Relaxed structures: CuBi

Biaxial strain was applied to CuBi in the (001) plane. Positive strain is tensile. The atoms and the rest of the lattice relaxed, so that the only stress is the imposed one.

CuBi (Pmma), relaxed in r2SCAN+D3(BJ) (VASP):
{"group": "Pmma", "cell": {"a": 5.113, "b": 4.207, "c": 7.964}, "sites": [["Bi", "2e", 0.25, 0, 0.6856], ["Bi", "2f", 0.25, 0.5, 0.2562], ["Cu", "2a", 0, 0, 0], ["Cu", "2f", 0.25, 0.5, 0.9206]]}

CuBi (Pmma), relaxed in rev-vdW-DF2 (VASP):
{"group": "Pmma", "cell": {"a": 5.176, "b": 4.23, "c": 7.978}, "sites": [["Bi", "2e", 0.25, 0, 0.6804], ["Bi", "2f", 0.25, 0.5, 0.2592], ["Cu", "2a", 0, 0, 0], ["Cu", "2f", 0.25, 0.5, 0.9198]]}

CuBi (Pmma), -2% biaxial strain in the (001) plane, relaxed in r2SCAN+D3(BJ) (VASP):
{"group": "Pmma", "cell": {"a": 5.01, "b": 4.122, "c": 8.079}, "sites": [["Bi", "2e", 0.25, 0, 0.6849], ["Bi", "2f", 0.25, 0.5, 0.2562], ["Cu", "2a", 0, 0, 0], ["Cu", "2f", 0.25, 0.5, 0.9225]]}

CuBi (Pmma), -2% biaxial strain in the (001) plane, relaxed in rev-vdW-DF2 (VASP):
{"group": "Pmma", "cell": {"a": 5.073, "b": 4.145, "c": 8.11}, "sites": [["Bi", "2e", 0.25, 0, 0.68], ["Bi", "2f", 0.25, 0.5, 0.2585], ["Cu", "2a", 0, 0, 0], ["Cu", "2f", 0.25, 0.5, 0.9213]]}

CuBi (Pmma), -1% biaxial strain in the (001) plane, relaxed in r2SCAN+D3(BJ) (VASP):
{"group": "Pmma", "cell": {"a": 5.062, "b": 4.165, "c": 8.023}, "sites": [["Bi", "2e", 0.25, 0, 0.6855], ["Bi", "2f", 0.25, 0.5, 0.2562], ["Cu", "2a", 0, 0, 0], ["Cu", "2f", 0.25, 0.5, 0.9218]]}

CuBi (Pmma), -1% biaxial strain in the (001) plane, relaxed in rev-vdW-DF2 (VASP):
{"group": "Pmma", "cell": {"a": 5.124, "b": 4.188, "c": 8.047}, "sites": [["Bi", "2e", 0.25, 0, 0.6806], ["Bi", "2f", 0.25, 0.5, 0.2589], ["Cu", "2a", 0, 0, 0], ["Cu", "2f", 0.25, 0.5, 0.9209]]}

CuBi (Pmma), +1% biaxial strain in the (001) plane, relaxed in r2SCAN+D3(BJ) (VASP):
{"group": "Pmma", "cell": {"a": 5.164, "b": 4.249, "c": 7.906}, "sites": [["Bi", "2e", 0.25, 0, 0.6857], ["Bi", "2f", 0.25, 0.5, 0.2565], ["Cu", "2a", 0, 0, 0], ["Cu", "2f", 0.25, 0.5, 0.9197]]}

CuBi (Pmma), +1% biaxial strain in the (001) plane, relaxed in rev-vdW-DF2 (VASP):
{"group": "Pmma", "cell": {"a": 5.228, "b": 4.272, "c": 7.909}, "sites": [["Bi", "2e", 0.25, 0, 0.6799], ["Bi", "2f", 0.25, 0.5, 0.2595], ["Cu", "2a", 0, 0, 0], ["Cu", "2f", 0.25, 0.5, 0.9184]]}

CuBi (Pmma), +2% biaxial strain in the (001) plane, relaxed in r2SCAN+D3(BJ) (VASP):
{"group": "Pmma", "cell": {"a": 5.215, "b": 4.291, "c": 7.845}, "sites": [["Bi", "2e", 0.25, 0, 0.6854], ["Bi", "2f", 0.25, 0.5, 0.2566], ["Cu", "2a", 0, 0, 0], ["Cu", "2f", 0.25, 0.5, 0.9182]]}

CuBi (Pmma), +2% biaxial strain in the (001) plane, relaxed in rev-vdW-DF2 (VASP):
{"group": "Pmma", "cell": {"a": 5.28, "b": 4.315, "c": 7.83}, "sites": [["Bi", "2e", 0.25, 0, 0.6787], ["Bi", "2f", 0.25, 0.5, 0.2598], ["Cu", "2a", 0, 0, 0], ["Cu", "2f", 0.25, 0.5, 0.9164]]}

CuBi (Pmma), +2% biaxial strain in the (001) plane, other dimensions held, relaxed in r2SCAN+D3(BJ) (VASP):
{"group": "Pmma", "cell": {"a": 5.215, "b": 4.291, "c": 7.964}, "sites": [["Bi", "2e", 0.25, 0, 0.6896], ["Bi", "2f", 0.25, 0.5, 0.2537], ["Cu", "2a", 0, 0, 0], ["Cu", "2f", 0.25, 0.5, 0.9197]]}

CuBi (Pmma), +2% biaxial strain in the (001) plane, other dimensions held, relaxed in rev-vdW-DF2 (VASP):
{"group": "Pmma", "cell": {"a": 5.28, "b": 4.315, "c": 7.978}, "sites": [["Bi", "2e", 0.25, 0, 0.6844], ["Bi", "2f", 0.25, 0.5, 0.2565], ["Cu", "2a", 0, 0, 0], ["Cu", "2f", 0.25, 0.5, 0.9188]]}
